Relaxed structures: NbRuIrCo

Biaxial strain was applied to NbRuIrCo in the (001) plane. Positive strain is tensile. Indices refer to the conventional cell of the ordered crystal (Pmmm). On the tetragonal axes of the simpler crystal in which Co and Nb aren't told apart, (001) is of the type {100}. The atoms and the rest of the lattice relaxed, so that the only stress is the imposed one.

NbRuIrCo (Pmmm), relaxed in rMS-RPBEl (VASP):
{"group": "Pmmm", "cell": {"a": 3.763, "b": 3.785, "c": 3.841}, "sites": [["Co", "1g", 0, 0.5, 0.5], ["Ir", "1d", 0.5, 0, 0.5], ["Nb", "1a", 0, 0, 0], ["Ru", "1f", 0.5, 0.5, 0]]}

NbRuIrCo (Pmmm), relaxed in r2SCAN+rVV10 (our DFT code):
{"group": "Pmmm", "cell": {"a": 3.755, "b": 3.782, "c": 3.844}, "sites": [["Co", "1g", 0, 0.5, 0.5], ["Ir", "1d", 0.5, 0, 0.5], ["Nb", "1a", 0, 0, 0], ["Ru", "1f", 0.5, 0.5, 0]]}

NbRuIrCo (Pmmm), relaxed in HSE03+SOC (our DFT code):
{"group": "Pmmm", "cell": {"a": 3.735, "b": 3.776, "c": 3.852}, "sites": [["Co", "1g", 0, 0.5, 0.5], ["Ir", "1d", 0.5, 0, 0.5], ["Nb", "1a", 0, 0, 0], ["Ru", "1f", 0.5, 0.5, 0]]}

NbRuIrCo (Pmmm), -1.6% biaxial strain in the (001) plane, relaxed in r2SCAN (our DFT code):
{"group": "Pmmm", "cell": {"a": 3.703, "b": 3.732, "c": 3.912}, "sites": [["Co", "1g", 0, 0.5, 0.5], ["Ir", "1d", 0.5, 0, 0.5], ["Nb", "1a", 0, 0, 0], ["Ru", "1f", 0.5, 0.5, 0]]}

NbRuIrCo (Pmmm), -1.6% biaxial strain in the (001) plane, relaxed in PBEsol (our DFT code):
{"group": "Pmmm", "cell": {"a": 3.698, "b": 3.708, "c": 3.889}, "sites": [["Co", "1g", 0, 0.5, 0.5], ["Ir", "1d", 0.5, 0, 0.5], ["Nb", "1a", 0, 0, 0], ["Ru", "1f", 0.5, 0.5, 0]]}

NbRuIrCo (Pmmm), -1.6% biaxial strain in the (001) plane, relaxed in rMS-RPBEl (VASP):
{"group": "Pmmm", "cell": {"a": 3.703, "b": 3.724, "c": 3.896}, "sites": [["Co", "1g", 0, 0.5, 0.5], ["Ir", "1d", 0.5, 0, 0.5], ["Nb", "1a", 0, 0, 0], ["Ru", "1f", 0.5, 0.5, 0]]}

NbRuIrCo (Pmmm), -1.6% biaxial strain in the (001) plane, relaxed in r2SCAN+rVV10 (our DFT code):
{"group": "Pmmm", "cell": {"a": 3.695, "b": 3.721, "c": 3.902}, "sites": [["Co", "1g", 0, 0.5, 0.5], ["Ir", "1d", 0.5, 0, 0.5], ["Nb", "1a", 0, 0, 0], ["Ru", "1f", 0.5, 0.5, 0]]}

NbRuIrCo (Pmmm), -1.6% biaxial strain in the (001) plane, relaxed in HSE06 (our DFT code):
{"group": "Pmmm", "cell": {"a": 3.668, "b": 3.717, "c": 3.899}, "sites": [["Co", "1g", 0, 0.5, 0.5], ["Ir", "1d", 0.5, 0, 0.5], ["Nb", "1a", 0, 0, 0], ["Ru", "1f", 0.5, 0.5, 0]]}

NbRuIrCo (Pmmm), -1.6% biaxial strain in the (001) plane, relaxed in HSE03+SOC (our DFT code):
{"group": "Pmmm", "cell": {"a": 3.675, "b": 3.716, "c": 3.904}, "sites": [["Co", "1g", 0, 0.5, 0.5], ["Ir", "1d", 0.5, 0, 0.5], ["Nb", "1a", 0, 0, 0], ["Ru", "1f", 0.5, 0.5, 0]]}

NbRuIrCo (Pmmm), -0.8% biaxial strain in the (001) plane, relaxed in r2SCAN (our DFT code):
{"group": "Pmmm", "cell": {"a": 3.733, "b": 3.763, "c": 3.883}, "sites": [["Co", "1g", 0, 0.5, 0.5], ["Ir", "1d", 0.5, 0, 0.5], ["Nb", "1a", 0, 0, 0], ["Ru", "1f", 0.5, 0.5, 0]]}

NbRuIrCo (Pmmm), -0.8% biaxial strain in the (001) plane, relaxed in PBEsol (our DFT code):
{"group": "Pmmm", "cell": {"a": 3.728, "b": 3.738, "c": 3.858}, "sites": [["Co", "1g", 0, 0.5, 0.5], ["Ir", "1d", 0.5, 0, 0.5], ["Nb", "1a", 0, 0, 0], ["Ru", "1f", 0.5, 0.5, 0]]}

NbRuIrCo (Pmmm), -0.8% biaxial strain in the (001) plane, relaxed in rMS-RPBEl (VASP):
{"group": "Pmmm", "cell": {"a": 3.733, "b": 3.755, "c": 3.868}, "sites": [["Co", "1g", 0, 0.5, 0.5], ["Ir", "1d", 0.5, 0, 0.5], ["Nb", "1a", 0, 0, 0], ["Ru", "1f", 0.5, 0.5, 0]]}

NbRuIrCo (Pmmm), -0.8% biaxial strain in the (001) plane, relaxed in r2SCAN+rVV10 (our DFT code):
{"group": "Pmmm", "cell": {"a": 3.725, "b": 3.751, "c": 3.872}, "sites": [["Co", "1g", 0, 0.5, 0.5], ["Ir", "1d", 0.5, 0, 0.5], ["Nb", "1a", 0, 0, 0], ["Ru", "1f", 0.5, 0.5, 0]]}

NbRuIrCo (Pmmm), -0.8% biaxial strain in the (001) plane, relaxed in HSE06 (our DFT code):
{"group": "Pmmm", "cell": {"a": 3.698, "b": 3.748, "c": 3.872}, "sites": [["Co", "1g", 0, 0.5, 0.5], ["Ir", "1d", 0.5, 0, 0.5], ["Nb", "1a", 0, 0, 0], ["Ru", "1f", 0.5, 0.5, 0]]}

NbRuIrCo (Pmmm), -0.8% biaxial strain in the (001) plane, relaxed in HSE03+SOC (our DFT code):
{"group": "Pmmm", "cell": {"a": 3.705, "b": 3.746, "c": 3.878}, "sites": [["Co", "1g", 0, 0.5, 0.5], ["Ir", "1d", 0.5, 0, 0.5], ["Nb", "1a", 0, 0, 0], ["Ru", "1f", 0.5, 0.5, 0]]}

NbRuIrCo (Pmmm), +0.8% biaxial strain in the (001) plane, relaxed in r2SCAN (our DFT code):
{"group": "Pmmm", "cell": {"a": 3.793, "b": 3.824, "c": 3.826}, "sites": [["Co", "1g", 0, 0.5, 0.5], ["Ir", "1d", 0.5, 0, 0.5], ["Nb", "1a", 0, 0, 0], ["Ru", "1f", 0.5, 0.5, 0]]}

NbRuIrCo (Pmmm), +0.8% biaxial strain in the (001) plane, relaxed in PBEsol (our DFT code):
{"group": "Pmmm", "cell": {"a": 3.788, "b": 3.799, "c": 3.799}, "sites": [["Co", "1g", 0, 0.5, 0.5], ["Ir", "1d", 0.5, 0, 0.5], ["Nb", "1a", 0, 0, 0], ["Ru", "1f", 0.5, 0.5, 0]]}

NbRuIrCo (Pmmm), +0.8% biaxial strain in the (001) plane, relaxed in rMS-RPBEl (VASP):
{"group": "Pmmm", "cell": {"a": 3.793, "b": 3.815, "c": 3.815}, "sites": [["Co", "1g", 0, 0.5, 0.5], ["Ir", "1f", 0.5, 0.5, 0], ["Nb", "1a", 0, 0, 0], ["Ru", "1d", 0.5, 0, 0.5]]}

NbRuIrCo (Pmmm), +0.8% biaxial strain in the (001) plane, relaxed in r2SCAN+rVV10 (our DFT code):
{"group": "Pmmm", "cell": {"a": 3.785, "b": 3.812, "c": 3.816}, "sites": [["Co", "1g", 0, 0.5, 0.5], ["Ir", "1d", 0.5, 0, 0.5], ["Nb", "1a", 0, 0, 0], ["Ru", "1f", 0.5, 0.5, 0]]}

NbRuIrCo (Pmmm), +0.8% biaxial strain in the (001) plane, relaxed in HSE06 (our DFT code):
{"group": "Pmmm", "cell": {"a": 3.758, "b": 3.808, "c": 3.821}, "sites": [["Co", "1g", 0, 0.5, 0.5], ["Ir", "1d", 0.5, 0, 0.5], ["Nb", "1a", 0, 0, 0], ["Ru", "1f", 0.5, 0.5, 0]]}

NbRuIrCo (Pmmm), +0.8% biaxial strain in the (001) plane, relaxed in HSE03+SOC (our DFT code):
{"group": "Pmmm", "cell": {"a": 3.765, "b": 3.807, "c": 3.827}, "sites": [["Co", "1g", 0, 0.5, 0.5], ["Ir", "1d", 0.5, 0, 0.5], ["Nb", "1a", 0, 0, 0], ["Ru", "1f", 0.5, 0.5, 0]]}

NbRuIrCo (Pmmm), +1.6% biaxial strain in the (001) plane, relaxed in r2SCAN (our DFT code):
{"group": "Pmmm", "cell": {"a": 3.798, "b": 3.823, "c": 3.854}, "sites": [["Co", "1d", 0.5, 0, 0.5], ["Ir", "1f", 0.5, 0.5, 0], ["Nb", "1a", 0, 0, 0], ["Ru", "1g", 0, 0.5, 0.5]]}

NbRuIrCo (Pmmm), +1.6% biaxial strain in the (001) plane, relaxed in PBEsol (our DFT code):
{"group": "Pmmm", "cell": {"a": 3.771, "b": 3.818, "c": 3.829}, "sites": [["Co", "1d", 0.5, 0, 0.5], ["Ir", "1f", 0.5, 0.5, 0], ["Nb", "1a", 0, 0, 0], ["Ru", "1g", 0, 0.5, 0.5]]}

NbRuIrCo (Pmmm), +1.6% biaxial strain in the (001) plane, relaxed in rMS-RPBEl (VASP):
{"group": "Pmmm", "cell": {"a": 3.788, "b": 3.823, "c": 3.846}, "sites": [["Co", "1d", 0.5, 0, 0.5], ["Ir", "1f", 0.5, 0.5, 0], ["Nb", "1a", 0, 0, 0], ["Ru", "1g", 0, 0.5, 0.5]]}

NbRuIrCo (Pmmm), +1.6% biaxial strain in the (001) plane, relaxed in r2SCAN+rVV10 (our DFT code):
{"group": "Pmmm", "cell": {"a": 3.788, "b": 3.815, "c": 3.842}, "sites": [["Co", "1d", 0.5, 0, 0.5], ["Ir", "1f", 0.5, 0.5, 0], ["Nb", "1a", 0, 0, 0], ["Ru", "1g", 0, 0.5, 0.5]]}

NbRuIrCo (Pmmm), +1.6% biaxial strain in the (001) plane, relaxed in HSE06 (our DFT code):
{"group": "Pmmm", "cell": {"a": 3.787, "b": 3.797, "c": 3.838}, "sites": [["Co", "1g", 0, 0.5, 0.5], ["Ir", "1f", 0.5, 0.5, 0], ["Nb", "1a", 0, 0, 0], ["Ru", "1d", 0.5, 0, 0.5]]}

NbRuIrCo (Pmmm), +1.6% biaxial strain in the (001) plane, relaxed in HSE03+SOC (our DFT code):
{"group": "Pmmm", "cell": {"a": 3.794, "b": 3.802, "c": 3.837}, "sites": [["Co", "1g", 0, 0.5, 0.5], ["Ir", "1f", 0.5, 0.5, 0], ["Nb", "1a", 0, 0, 0], ["Ru", "1d", 0.5, 0, 0.5]]}

NbRuIrCo (Pmmm), +1.6% biaxial strain in the (001) plane, relaxed in vdW-DF-C09 (SIESTA):
{"group": "Pmmm", "cell": {"a": 3.772, "b": 3.823, "c": 3.841}, "sites": [["Co", "1d", 0.5, 0, 0.5], ["Ir", "1f", 0.5, 0.5, 0], ["Nb", "1a", 0, 0, 0], ["Ru", "1g", 0, 0.5, 0.5]]}

NbRuIrCo (Pmmm), +1.6% biaxial strain in the (001) plane, other dimensions held, relaxed in r2SCAN (our DFT code):
{"group": "Pmmm", "cell": {"a": 3.823, "b": 3.854, "c": 3.854}, "sites": [["Co", "1g", 0, 0.5, 0.5], ["Ir", "1d", 0.5, 0, 0.5], ["Nb", "1a", 0, 0, 0], ["Ru", "1f", 0.5, 0.5, 0]]}

NbRuIrCo (Pmmm), +1.6% biaxial strain in the (001) plane, other dimensions held, relaxed in PBEsol (our DFT code):
{"group": "Pmmm", "cell": {"a": 3.818, "b": 3.828, "c": 3.829}, "sites": [["Co", "1g", 0, 0.5, 0.5], ["Ir", "1f", 0.5, 0.5, 0], ["Nb", "1a", 0, 0, 0], ["Ru", "1d", 0.5, 0, 0.5]]}

NbRuIrCo (Pmmm), +1.6% biaxial strain in the (001) plane, other dimensions held, relaxed in rMS-RPBEl (VASP):
{"group": "Pmmm", "cell": {"a": 3.823, "b": 3.842, "c": 3.846}, "sites": [["Co", "1g", 0, 0.5, 0.5], ["Ir", "1f", 0.5, 0.5, 0], ["Nb", "1a", 0, 0, 0], ["Ru", "1d", 0.5, 0, 0.5]]}

NbRuIrCo (Pmmm), +1.6% biaxial strain in the (001) plane, other dimensions held, relaxed in r2SCAN+rVV10 (our DFT code):
{"group": "Pmmm", "cell": {"a": 3.815, "b": 3.842, "c": 3.844}, "sites": [["Co", "1g", 0, 0.5, 0.5], ["Ir", "1d", 0.5, 0, 0.5], ["Nb", "1a", 0, 0, 0], ["Ru", "1f", 0.5, 0.5, 0]]}

NbRuIrCo (Pmmm), +1.6% biaxial strain in the (001) plane, other dimensions held, relaxed in HSE06 (our DFT code):
{"group": "Pmmm", "cell": {"a": 3.787, "b": 3.838, "c": 3.845}, "sites": [["Co", "1g", 0, 0.5, 0.5], ["Ir", "1d", 0.5, 0, 0.5], ["Nb", "1a", 0, 0, 0], ["Ru", "1f", 0.5, 0.5, 0]]}

NbRuIrCo (Pmmm), +1.6% biaxial strain in the (001) plane, other dimensions held, relaxed in HSE03+SOC (our DFT code):
{"group": "Pmmm", "cell": {"a": 3.794, "b": 3.837, "c": 3.852}, "sites": [["Co", "1g", 0, 0.5, 0.5], ["Ir", "1d", 0.5, 0, 0.5], ["Nb", "1a", 0, 0, 0], ["Ru", "1f", 0.5, 0.5, 0]]}
